Magnetic moments of TlVW2O8 (Imma)

The starting structure is that of CeTlW2O8 (C2/c), with Ce replaced by V.

VASP relaxed the atoms and the lattice in PBE+U, with PBE PAW potentials (O, V_pv, W_sv, Tl_d), a 520 eV cutoff, Gaussian smearing of 0.05 eV, U = 3.25 eV on V d, U = 6.2 eV on W d and 4×4×4 k-points along the computed cell's own vectors. r2SCAN was run once at that geometry, with no U, from the same starting spins. The spins are collinear and spin–orbit coupling is left out, so no moment has an orbital part. An atom's moment is the part within a sphere round it, so the atoms' moments needn't add up to the cell's. In a test, such moments on V to Ni lay typically 0.2 to 0.4 μB from measured ordered moments. In a test, a search of spin orders like the one below ended with antiparallel spins for three in four known antiferromagnets, and with parallel ones for seven in eight ferromagnets.

Computing times, on virtual CPUs of a shared server
Method | k-points | Work | Runs | Total CPU time
PBE+U (VASP) | 4×4×4 | 1 cell of 24 atoms, relaxed | 5 | 2.3 h
r2SCAN (VASP) | 4×4×4 | 1 cell of 24 atoms, fixed geometry | 1 | 63 min
A total includes any relaxation, mostly from another method's geometry, and further runs for band edges, spin states, other properties or references, whose cells and meshes can differ.

The PBE+U formation energy is against the pure elements, each relaxed by the same method but with no U on V or W. It includes the fitted corrections of Wang et al. (2021) that the Materials Project uses: −0.687 eV for each O, −1.700 eV for each V and −4.438 eV for each W. In a test on known compounds, such values lay typically 0.05 eV per atom from measured enthalpies, and over 0.18 in one case of ten. It doesn't show whether the crystal is stable against other compounds.

The crystal is orthorhombic (Imma). Its 24-atom cell in fractional coordinates:
a, b, c = 7.52, 7.52, 7.374 Å; α, β, γ = 119.36°, 119.36°, 84.81°
O 0.3816 0.2431 0.5624
O 0.6184 0.7569 0.4376
O 0.7569 0.6184 0.9376
O 0.2431 0.3816 0.0624
O 0.7109 0.9675 0.9159
O 0.2891 0.0325 0.0841
O 0.0325 0.2891 0.5841
O 0.9675 0.7109 0.4159
O 0.3825 0.6175 0.9377
O 0.6175 0.3825 0.0623
O 0.3825 0.6175 0.5623
O 0.6175 0.3825 0.4377
O 0.2891 0.0325 0.7375
O 0.7109 0.9675 0.2625
O 0.9675 0.7109 0.7625
O 0.0325 0.2891 0.2375
V 0.2185 0.7815 0.75
V 0.7815 0.2185 0.25
W 0.3018 0.3018 0.8018
W 0.6982 0.6982 0.1982
W 0.6982 0.6982 0.6982
W 0.3018 0.3018 0.3018
Tl 0.7955 0.2045 0.75
Tl 0.2045 0.7955 0.25

Spin moments in μB, in the same order of atoms:
PBE+U: 0.00 0.00 0.00 0.00 0.02 −0.02 0.02 −0.02 0.00 0.00 0.00 0.00 −0.02 0.02 −0.02 0.02 1.86 −1.86 0.00 0.00 0.00 0.00 0.00 0.00
r2SCAN: 0.00 0.00 0.00 0.00 0.02 −0.02 0.02 −0.02 0.00 0.00 0.00 0.00 −0.02 0.02 −0.02 0.02 1.78 −1.78 0.00 0.00 0.00 0.00 0.00 0.00

Property | Method and value
Net spin moment of the 24-atom cell | PBE+U gives 0.00 μB, r2SCAN gives 0.00 μB
Formation energy | PBE+U gives −2.109 eV/atom
Volume | PBE+U gives 12.94 Å³ per atom

In PBE+U the state given has antiparallel spins that cancel, and a gap at the computed k-points. Its spins started with sizes of 3 μB on V. The crystal was first relaxed from a start with parallel spins, and one other pattern of signs was then tried at that geometry. That lay 4 meV per atom of V below the first state, so it was relaxed in its turn and is the one given. The first had parallel spins, with a net moment of 4.00 μB for this cell. So small a difference leaves the true order open. The relaxation kept the symmetry of the atoms and their starting spins. Any distortions of under 0.02 Å were then averaged out. The crystal started in the space group C2/c and ended in Imma. That change may belong to this one state at 0 K, and need not be seen in a sample.